HfZrNb4 (F-43m)

HfZrNb4 was derived from HfZrW4 (F-43m) by replacing W by Nb.

PBEsol: plane-wave DFT (VASP), gave the structure
PET-OMat-S: machine-learned potential, relaxed for itself

Computing times, on virtual CPUs of a shared server
Method | k-points | One run
PBEsol (VASP) | 9×9×9 | 96 s on 1 CPU
r2SCAN (VASP) | 9×9×9 | 2.7 min on 2 CPUs
PET-OMat-S | n/a | under 1 s on 1 CPU
One run is the wall time to compute the 6-atom cell from scratch, at fixed geometry with those k-points, plus any analysis of its bands, orbitals and charges, which differs between methods.

The density of states is a broadened average over interpolated bands, and can be 20% or more from the value at the Fermi level itself.

{"space_group": "F-43m (No. 216)", "abc_angstrom": [7.741, 7.741, 7.741], "angles": [90, 90, 90], "sites": [["Zr", "4a", 0, 0, 0], ["Hf", "4d", 0.25, 0.25, 0.75], ["Nb", "16e", 0.125, 0.125, 0.375]]}

At 0 K, PET-OMat-S finds no imaginary vibration in a supercell of 48 atoms. In PBEsol it is unstable against its elements.

Property | Method and value
Formation energy (eV/atom) | PBEsol gives 0.049, PET-OMat-S gives 0.046
Volume per atom (Å³) | PBEsol gives 19.33, PET-OMat-S gives 20.18
Bulk modulus (GPa) | PET-OMat-S gives 137
Density of states at E_F (states/eV per atom) | PBEsol gives 1.74

It has no band gap in PBEsol.